Relaxed structures: TaMo2

In TaMo2, a fraction x of the Mo atoms was replaced by Nb. Every composition used one cell of 12 atoms with 8 of these sites, and the atoms and the lattice relaxed.

TaMo2 (P4/mmm), relaxed in BEEF-vdW (VASP):
{"group": "P4/mmm", "cell": {"a": 3.21, "c": 9.652}, "sites": [["Mo", "1b", 0, 0, 0.5], ["Mo", "1c", 0.5, 0.5, 0], ["Mo", "2g", 0, 0, 0.1614], ["Ta", "2h", 0.5, 0.5, 0.3324]]}

TaMo2 (P4/mmm), relaxed in HSE06 (our DFT code):
{"group": "P4/mmm", "cell": {"a": 3.18, "c": 9.575}, "sites": [["Mo", "1b", 0, 0, 0.5], ["Mo", "1c", 0.5, 0.5, 0], ["Mo", "2g", 0, 0, 0.1603], ["Ta", "2h", 0.5, 0.5, 0.3327]]}

Ta4NbMo7 (I4/mmm), relaxed in PBEsol (our DFT code):
{"group": "I4/mmm", "cell": {"a": 4.499, "c": 19.129}, "sites": [["Mo", "2b", 0, 0, 0.5], ["Mo", "4d", 0, 0.5, 0.25], ["Mo", "8g", 0, 0.5, 0.0819], ["Nb", "2a", 0, 0, 0], ["Ta", "4e", 0, 0, 0.1661], ["Ta", "4e", 0, 0, 0.3333]]}

Ta4NbMo7 (I4/mmm), relaxed in BEEF-vdW (VASP):
{"group": "I4/mmm", "cell": {"a": 4.554, "c": 19.36}, "sites": [["Mo", "2b", 0, 0, 0.5], ["Mo", "4d", 0, 0.5, 0.25], ["Mo", "8g", 0, 0.5, 0.0818], ["Nb", "2a", 0, 0, 0], ["Ta", "4e", 0, 0, 0.1661], ["Ta", "4e", 0, 0, 0.3333]]}

TaNbMo (I4/mmm), relaxed in PBEsol (our DFT code):
{"group": "I4/mmm", "cell": {"a": 4.54, "c": 19.484}, "sites": [["Mo", "4d", 0, 0.5, 0.25], ["Mo", "4e", 0, 0, 0.1697], ["Nb", "2a", 0, 0, 0], ["Nb", "2b", 0, 0, 0.5], ["Nb", "4e", 0, 0, 0.3296], ["Ta", "8g", 0, 0.5, 0.0861]]}

TaNbMo (I4/mmm), relaxed in BEEF-vdW (VASP):
{"group": "I4/mmm", "cell": {"a": 4.597, "c": 19.728}, "sites": [["Mo", "4d", 0, 0.5, 0.25], ["Mo", "4e", 0, 0, 0.1697], ["Nb", "2a", 0, 0, 0], ["Nb", "2b", 0, 0, 0.5], ["Nb", "4e", 0, 0, 0.3295], ["Ta", "8g", 0, 0.5, 0.0861]]}

TaNbMo (I4/mmm), relaxed in r2SCAN+SOC (our DFT code):
{"group": "I4/mmm", "cell": {"a": 4.572, "c": 19.634}, "sites": [["Mo", "4d", 0, 0.5, 0.25], ["Mo", "4e", 0, 0, 0.1698], ["Nb", "2a", 0, 0, 0], ["Nb", "2b", 0, 0, 0.5], ["Nb", "4e", 0, 0, 0.3294], ["Ta", "8g", 0, 0.5, 0.0862]]}

TaNbMo (I4/mmm), relaxed in HSE06 (our DFT code):
{"group": "I4/mmm", "cell": {"a": 4.556, "c": 19.615}, "sites": [["Mo", "4d", 0, 0.5, 0.25], ["Mo", "4e", 0, 0, 0.1704], ["Nb", "2a", 0, 0, 0], ["Nb", "2b", 0, 0, 0.5], ["Nb", "4e", 0, 0, 0.329], ["Ta", "8g", 0, 0.5, 0.0864]]}

Ta4Nb7Mo (I4/mmm), relaxed in PBEsol (our DFT code):
{"group": "I4/mmm", "cell": {"a": 4.616, "c": 19.527}, "sites": [["Mo", "2a", 0, 0, 0], ["Nb", "2b", 0, 0, 0.5], ["Nb", "4d", 0, 0.5, 0.25], ["Nb", "8g", 0, 0.5, 0.0809], ["Ta", "4e", 0, 0, 0.1667], ["Ta", "4e", 0, 0, 0.3336]]}

Ta4Nb7Mo (I4/mmm), relaxed in BEEF-vdW (VASP):
{"group": "I4/mmm", "cell": {"a": 4.671, "c": 19.816}, "sites": [["Mo", "2a", 0, 0, 0], ["Nb", "2b", 0, 0, 0.5], ["Nb", "4d", 0, 0.5, 0.25], ["Nb", "8g", 0, 0.5, 0.0808], ["Ta", "4e", 0, 0, 0.1667], ["Ta", "4e", 0, 0, 0.3338]]}

TaNb2 (P4/mmm), relaxed in r2SCAN (our DFT code):
{"group": "P4/mmm", "cell": {"a": 3.306, "c": 9.903}, "sites": [["Nb", "1b", 0, 0, 0.5], ["Nb", "1c", 0.5, 0.5, 0], ["Nb", "2g", 0, 0, 0.1655], ["Ta", "2h", 0.5, 0.5, 0.3336]]}

TaNb2 (P4/mmm), relaxed in PBEsol (our DFT code):
{"group": "P4/mmm", "cell": {"a": 3.28, "c": 9.793}, "sites": [["Nb", "1a", 0, 0, 0], ["Nb", "1d", 0.5, 0.5, 0.5], ["Nb", "2h", 0.5, 0.5, 0.1654], ["Ta", "2g", 0, 0, 0.3335]]}

TaNb2 (P4/mmm), relaxed in BEEF-vdW (VASP):
{"group": "P4/mmm", "cell": {"a": 3.319, "c": 9.934}, "sites": [["Nb", "1b", 0, 0, 0.5], ["Nb", "1c", 0.5, 0.5, 0], ["Nb", "2g", 0, 0, 0.1654], ["Ta", "2h", 0.5, 0.5, 0.3334]]}

TaNb2 (P4/mmm), relaxed in r2SCAN+SOC (our DFT code):
{"group": "P4/mmm", "cell": {"a": 3.307, "c": 9.892}, "sites": [["Nb", "1a", 0, 0, 0], ["Nb", "1d", 0.5, 0.5, 0.5], ["Nb", "2h", 0.5, 0.5, 0.1654], ["Ta", "2g", 0, 0, 0.3336]]}

TaNb2 (P4/mmm), relaxed in HSE06 (our DFT code):
{"group": "P4/mmm", "cell": {"a": 3.299, "c": 9.893}, "sites": [["Nb", "1b", 0, 0, 0.5], ["Nb", "1c", 0.5, 0.5, 0], ["Nb", "2g", 0, 0, 0.1643], ["Ta", "2h", 0.5, 0.5, 0.3335]]}
